Relaxed structures: Rb2Na2ThO4

One point defect at a time was put into Rb2Na2ThO4: O vacancy (3-fold site); H interstitial. The perfect cell has 27 atoms. Its lattice was held, and the atoms relaxed.

Rb2Na2ThO4 (C2/m), relaxed in PBEsol:
{"group": "C2/m", "cell": {"a": 13.028, "b": 3.747, "c": 9.162, "beta": 128.93}, "sites": [["Na", "4i", 0.1503, 0.5, 0.3822], ["O", "4i", 0.061, 0.5, 0.9081], ["O", "4i", 0.2011, 0, 0.2906], ["Rb", "4i", 0.1725, 0, 0.7764], ["Th", "2a", 0, 0, 0]]}

Rb2Na2ThO4 (C2/m), relaxed in r2SCAN+D3(BJ):
{"group": "C2/m", "cell": {"a": 12.947, "b": 3.752, "c": 9.211, "beta": 129.57}, "sites": [["Na", "4i", 0.152, 0.5, 0.3817], ["O", "4i", 0.0618, 0.5, 0.9077], ["O", "4i", 0.2041, 0, 0.2948], ["Rb", "4i", 0.165, 0, 0.7694], ["Th", "2a", 0, 0, 0]]}

A neutral O vacancy (3-fold site) in Rb2Na2ThO4 (C2/m), 27-atom cell, relaxed in r2SCAN:
26
Lattice="6.5559 5.6489 -0.0003 -6.5559 5.6489 0.0003 0.7071 5.6489 7.1325" pbc="T T T"
Th -6.521 5.649 0.016
O -1.308 1.862 0.63
O -1.308 9.436 0.63
Rb 2.985 5.649 1.578
Rb -3.602 7.609 1.706
Rb 2.953 9.338 1.706
O 0.868 3.781 2.058
O 0.868 7.517 2.058
O 0.877 11.298 2.108
Na 6.238 7.539 2.746
Na -0.318 9.407 2.746
Na -0.31 5.649 2.785
Na 0.992 7.521 4.37
Na -5.564 9.426 4.371
Na 0.987 11.298 4.404
O -0.117 5.649 5.08
O -0.198 9.407 5.061
O -0.198 13.189 5.061
Rb -2.262 7.5 5.494
Rb 4.294 9.446 5.493
Rb -2.325 11.298 5.45
O 2.085 7.573 6.461
O 1.96 11.298 6.522
O 2.085 15.023 6.461
Th 0.761 9.323 7.102
Th 0.761 13.273 7.102

A neutral O vacancy (3-fold site) in Rb2Na2ThO4 (C2/m), 27-atom cell, relaxed in PBEsol:
26
Lattice="6.514 5.6204 0.0248 -6.514 5.6204 -0.0248 0.7299 5.6204 7.1299" pbc="T T T"
Th -6.481 5.62 -0.012
O -1.297 1.856 0.608
O -1.297 9.385 0.608
Rb 2.943 5.62 1.589
Rb -3.59 7.555 1.676
Rb 2.924 9.306 1.701
O 0.863 3.762 2.045
O 0.863 7.479 2.045
O 0.883 11.241 2.092
Na -0.336 9.362 2.746
Na -0.337 5.62 2.786
Na 6.178 7.499 2.771
Na -5.483 9.379 4.34
Na 1.031 7.482 4.365
Na 1.032 11.241 4.4
O -0.101 5.62 5.084
O -0.175 9.361 5.075
O -0.175 13.12 5.075
Rb -2.263 11.241 5.445
Rb -2.204 7.466 5.493
Rb 4.31 9.395 5.518
O 2.1 7.53 6.479
O 1.969 11.241 6.543
O 2.1 14.951 6.479
Th 0.787 9.271 7.098
Th 0.787 13.211 7.098

A neutral O vacancy (3-fold site) in Rb2Na2ThO4 (C2/m), 27-atom cell, relaxed in r2SCAN+D3(BJ):
26
Lattice="6.4735 5.628 -0.0422 -6.4735 5.628 0.0422 0.6527 5.628 7.0961" pbc="T T T"
Th -6.436 5.628 0.058
O -1.312 1.856 0.63
O -1.312 9.4 0.63
Rb 2.97 5.628 1.574
Rb -3.535 7.588 1.741
Rb 2.938 9.296 1.699
O 0.859 3.768 2.057
O 0.859 7.488 2.057
O 0.873 11.256 2.107
Na 6.143 7.511 2.689
Na -0.33 9.373 2.731
Na -0.326 5.628 2.764
Na 0.951 7.493 4.349
Na -5.523 9.391 4.391
Na 0.944 11.256 4.381
O -0.166 5.628 5.045
O -0.246 9.372 5.024
O -0.246 13.14 5.024
Rb 4.172 9.414 5.416
Rb -2.356 11.256 5.429
Rb -2.301 7.47 5.458
O 2.027 7.546 6.428
O 2.027 14.966 6.428
O 1.914 11.256 6.481
Th 0.7 9.295 7.067
Th 0.7 13.217 7.067

A neutral H interstitial in Rb2Na2ThO4 (C2/m), 27-atom cell, relaxed in r2SCAN:
28
Lattice="6.5559 5.6489 -0.0003 -6.5559 5.6489 0.0003 0.7071 5.6489 7.1325" pbc="T T T"
Th 0.106 3.79 0.114
O -1.274 1.949 0.635
O -1.281 5.614 0.613
O -1.307 9.428 0.579
Rb -3.474 7.593 1.623
Rb 3.052 9.415 1.584
Rb 3.06 5.688 1.656
O 0.969 11.324 2.033
O 0.949 3.781 2.14
O 0.918 7.54 2.059
Na -0.229 9.443 2.599
Na -0.293 5.692 2.757
Na 6.281 7.494 2.752
Na 1.413 11.443 4.281
Na 1.051 7.574 4.351
Na -5.535 9.421 4.399
H -0.399 10.448 4.835
O -0.18 9.511 4.878
O -0.141 5.713 5.036
O -0.122 13.061 5.017
Rb 4.321 9.454 5.476
Rb -2.272 7.574 5.563
Rb -2.464 11.481 5.66
O 2.06 7.627 6.452
O 2.109 11.266 6.495
O 2.07 15.078 6.462
Th 0.728 5.67 7.109
Th 0.751 13.18 7.104

A neutral H interstitial in Rb2Na2ThO4 (C2/m), 27-atom cell, relaxed in PBEsol:
28
Lattice="6.514 5.6204 0.0248 -6.514 5.6204 -0.0248 0.7299 5.6204 7.1299" pbc="T T T"
Th 0.101 3.764 0.108
O -1.265 1.929 0.613
O -1.274 5.581 0.593
O -1.297 9.377 0.562
Rb -3.466 7.552 1.587
Rb 3.016 9.362 1.573
Rb 3.015 5.658 1.66
O 0.912 7.504 2.05
O 0.986 11.266 2.008
O 0.952 3.755 2.127
Na -0.244 9.411 2.611
Na -0.311 5.659 2.754
Na 6.228 7.441 2.773
Na 1.078 7.543 4.348
Na 1.481 11.393 4.26
Na -5.474 9.36 4.368
O -0.176 9.508 4.903
H -0.306 10.478 4.943
O -0.129 5.681 5.039
O -0.11 12.957 5.021
Rb 4.329 9.404 5.505
Rb -2.213 7.544 5.552
Rb -2.423 11.413 5.634
O 2.072 7.579 6.459
O 2.122 11.207 6.512
O 2.077 14.99 6.463
Th 0.752 5.635 7.099
Th 0.768 13.105 7.101

A neutral H interstitial in Rb2Na2ThO4 (C2/m), 27-atom cell, relaxed in r2SCAN+D3(BJ):
28
Lattice="6.4735 5.628 -0.0422 -6.4735 5.628 0.0422 0.6527 5.628 7.0961" pbc="T T T"
Th 0.104 3.778 0.112
O -1.277 1.942 0.632
O -1.281 5.597 0.618
O -1.309 9.392 0.576
Rb 3.042 5.666 1.646
Rb 3.031 9.379 1.587
Rb -3.413 7.561 1.661
O 0.955 11.282 2.034
O 0.938 3.766 2.137
O 0.91 7.513 2.059
Na -0.242 9.407 2.587
Na -0.305 5.67 2.743
Na 6.18 7.467 2.697
Na 1.01 7.547 4.329
Na 1.374 11.401 4.262
Na -5.491 9.387 4.419
O -0.221 9.479 4.847
H -0.444 10.414 4.779
O -0.188 5.692 5.002
O -0.166 13.011 4.984
Rb 4.207 9.411 5.398
Rb -2.303 7.551 5.529
Rb -2.485 11.433 5.638
O 2.002 7.6 6.419
O 2.015 15.023 6.431
O 2.055 11.226 6.46
Th 0.671 5.65 7.074
Th 0.698 13.132 7.069
